Relaxed structures: MgLa2Zn3

Shear strain was applied to MgLa2Zn3 between [110] and [001]. The strain is the decrease of the right angle between them, in hundredths of a radian. Indices refer to the conventional cell of the ordered crystal (P4/mmm). Only the atoms relaxed in the strained cells.

MgLa2Zn3 (P4/mmm), relaxed in PBEsol:
{"group": "P4/mmm", "cell": {"a": 3.453, "c": 11.226}, "sites": [["La", "2g", 0, 0, 0.3183], ["Mg", "1a", 0, 0, 0], ["Zn", "1d", 0.5, 0.5, 0.5], ["Zn", "2h", 0.5, 0.5, 0.1333]]}

MgLa2Zn3 (P4/mmm), relaxed in r2SCAN+SOC:
{"group": "P4/mmm", "cell": {"a": 3.497, "c": 11.378}, "sites": [["La", "2g", 0, 0, 0.3178], ["Mg", "1a", 0, 0, 0], ["Zn", "1d", 0.5, 0.5, 0.5], ["Zn", "2h", 0.5, 0.5, 0.1313]]}

MgLa2Zn3 (P4/mmm), +1.5% shear strain between [110] and [001], relaxed in r2SCAN:
{"group": "C2/m", "cell": {"a": 4.952, "b": 4.952, "c": 11.362, "beta": 90.86}, "sites": [["La", "4i", 0.0003, 0, 0.6822], ["Mg", "2a", 0, 0, 0], ["Zn", "2d", 0, 0.5, 0.5], ["Zn", "4i", 0.0005, 0.5, 0.8686]]}

MgLa2Zn3 (P4/mmm), +1.5% shear strain between [110] and [001], relaxed in PBEsol:
{"group": "C2/m", "cell": {"a": 4.886, "b": 4.886, "c": 11.216, "beta": 90.86}, "sites": [["La", "4i", 0.0002, 0, 0.6816], ["Mg", "2a", 0, 0, 0], ["Zn", "2d", 0, 0.5, 0.5], ["Zn", "4i", 0.0004, 0.5, 0.8667]]}

MgLa2Zn3 (P4/mmm), +1.5% shear strain between [110] and [001], relaxed in r2SCAN+SOC:
{"group": "C2/m", "cell": {"a": 4.946, "b": 4.946, "c": 11.375, "beta": 90.86}, "sites": [["La", "4i", 0.0001, 0, 0.6822], ["Mg", "2a", 0, 0, 0], ["Zn", "2d", 0, 0.5, 0.5], ["Zn", "4i", 0.0003, 0.5, 0.8688]]}

MgLa2Zn3 (P4/mmm), +3% shear strain between [110] and [001], relaxed in r2SCAN:
{"group": "C2/m", "cell": {"a": 4.953, "b": 4.952, "c": 11.363, "beta": 91.72}, "sites": [["La", "4i", 0.0006, 0, 0.6822], ["Mg", "2a", 0, 0, 0], ["Zn", "2d", 0, 0.5, 0.5], ["Zn", "4i", 0.0009, 0.5, 0.8688]]}

MgLa2Zn3 (P4/mmm), +3% shear strain between [110] and [001], relaxed in PBEsol:
{"group": "C2/m", "cell": {"a": 4.887, "b": 4.886, "c": 11.217, "beta": 91.72}, "sites": [["La", "4i", 0.0003, 0, 0.6817], ["Mg", "2a", 0, 0, 0], ["Zn", "2d", 0, 0.5, 0.5], ["Zn", "4i", 0.0008, 0.5, 0.8668]]}

MgLa2Zn3 (P4/mmm), +3% shear strain between [110] and [001], relaxed in r2SCAN+SOC:
{"group": "C2/m", "cell": {"a": 4.947, "b": 4.946, "c": 11.376, "beta": 91.72}, "sites": [["La", "4i", 0.0003, 0, 0.6822], ["Mg", "2a", 0, 0, 0], ["Zn", "2d", 0, 0.5, 0.5], ["Zn", "4i", 0.0005, 0.5, 0.8689]]}

MgLa2Zn3 (P4/mmm), +4.5% shear strain between [110] and [001], relaxed in r2SCAN:
{"group": "C2/m", "cell": {"a": 4.953, "b": 4.952, "c": 11.365, "beta": 92.58}, "sites": [["La", "4i", 0.0008, 0, 0.6823], ["Mg", "2a", 0, 0, 0], ["Zn", "2d", 0, 0.5, 0.5], ["Zn", "4i", 0.0012, 0.5, 0.869]]}

MgLa2Zn3 (P4/mmm), +4.5% shear strain between [110] and [001], relaxed in PBEsol:
{"group": "C2/m", "cell": {"a": 4.887, "b": 4.886, "c": 11.219, "beta": 92.58}, "sites": [["La", "4i", 0.0005, 0, 0.6818], ["Mg", "2a", 0, 0, 0], ["Zn", "2d", 0, 0.5, 0.5], ["Zn", "4i", 0.0012, 0.5, 0.867]]}

MgLa2Zn3 (P4/mmm), +4.5% shear strain between [110] and [001], relaxed in r2SCAN+SOC:
{"group": "C2/m", "cell": {"a": 4.947, "b": 4.946, "c": 11.378, "beta": 92.58}, "sites": [["La", "4i", 0.0004, 0, 0.6823], ["Mg", "2a", 0, 0, 0], ["Zn", "2d", 0, 0.5, 0.5], ["Zn", "4i", 0.0008, 0.5, 0.8691]]}
